Relaxed structures: TiVSi4

Films of TiVSi4 with (110) faces were cut to different thicknesses. Each has the bulk's composition, and bare surfaces. Indices refer to the conventional cell of the ordered crystal (F222). The in-plane lattice was held at the bulk's, and all atoms relaxed.

TiVSi4 (F222), relaxed in PBEsol (Quantum ESPRESSO):
{"group": "F222", "cell": {"a": 4.653, "b": 8.042, "c": 8.39}, "sites": [["Si", "8f", 0, 0.1617, 0], ["Si", "8i", 0.25, 0.0865, 0.25], ["Ti", "4b", 0, 0, 0.5], ["V", "4d", 0.25, 0.25, 0.75]]}

The (110) surface of TiVSi4 (F222), 4.0 Å film, relaxed in PBEsol (Quantum ESPRESSO):
12
Lattice="4.6455 0 0 0 8.3901 0 0 0 16.3288" pbc="T T F"
Si 4.073 0.704 7
Si 4.073 5.589 7
Si 1.75 1.772 7.126
Si 1.75 4.52 7.125
Ti 1.754 7.341 7.079
V 4.075 3.146 7.62
V 4.064 7.341 8.709
Si 1.744 0.325 9.203
Ti 1.74 3.146 9.249
Si 1.744 5.967 9.203
Si 4.067 1.394 9.329
Si 4.067 4.899 9.329

The (110) surface of TiVSi4 (F222), 4.0 Å film, relaxed in LDA (CP2K):
12
Lattice="4.6202 0 0 0 8.3255 0 0 0 16.3288" pbc="T T F"
Si 4.051 0.703 7.003
Si 4.051 5.541 7.003
Si 1.74 1.751 7.128
Si 1.74 4.493 7.128
Ti 1.745 7.285 7.091
V 4.053 3.122 7.626
V 4.042 7.285 8.702
Si 1.735 0.33 9.201
Ti 1.73 3.122 9.238
Si 1.735 5.914 9.201
Si 4.045 1.378 9.326
Si 4.045 4.866 9.326
